Computed properties of Rb3KH4 (Pm-3m)

Rb3KH4 was built from KH (Fm-3m) by replacing 75% of the K by Rb in an ordered pattern.

How was it computed?
We optimised the atoms and lattice with plane-wave PBEsol in VASP, keeping the symmetry. We then ran the hybrid HSE06@PBE (GPAW) on the result.

Computing times, on virtual CPUs of a shared server
Method | k-points | One run
PBEsol (VASP) | 5×5×5 | not given
HSE06@PBE (GPAW) | 3×3×3 | 33 s on 2 CPUs
One run is the wall time to compute the 8-atom cell from scratch, at fixed geometry with those k-points, plus any analysis of its bands, orbitals and charges, which differs between methods.

Where are the atoms?
data_Rb3KH4
_symmetry_space_group_name_H-M 'Pm-3m'
_symmetry_Int_Tables_number 221
_cell_length_a 5.857
_cell_length_b 5.857
_cell_length_c 5.857
_cell_angle_alpha 90
_cell_angle_beta 90
_cell_angle_gamma 90
loop_
_atom_site_label
_atom_site_fract_x
_atom_site_fract_y
_atom_site_fract_z
H1 0 0.5 0.5
H2 0 0 0
Rb1 0 0 0.5
K1 0.5 0.5 0.5

Rb has 6 H at 2.93 Å; K has 6 H at 2.93 Å.

What is known of its stability?
At 0 K, PBEsol finds no imaginary vibration at the zone centre. Its PBEsol energy of mixing from KH and RbH in the Fm-3m structure is +6 meV/atom.

What does the calculation predict?
Property | Method and value
Band gap (eV) | PBEsol gives 2.39, HSE06@PBE gives 3.54
Formation energy (eV/atom) | PBEsol gives −0.190
Volume per atom (Å³) | PBEsol gives 25.11
Mean static permittivity | PBEsol gives 9.0
Bulk modulus (GPa) | PBEsol gives 13
Harmonic-mean electron mass (m_e) | PBEsol gives 0.502
Harmonic-mean hole mass (m_e) | PBEsol gives 0.78
Long-wavelength refractive index | PBEsol gives 1.71
Shear modulus (GPa) | PBEsol gives 10
Debye temperature from elasticity (K) | PBEsol gives 220

In PBEsol the gap is direct in this ordered cell; the valence edge is mainly H s.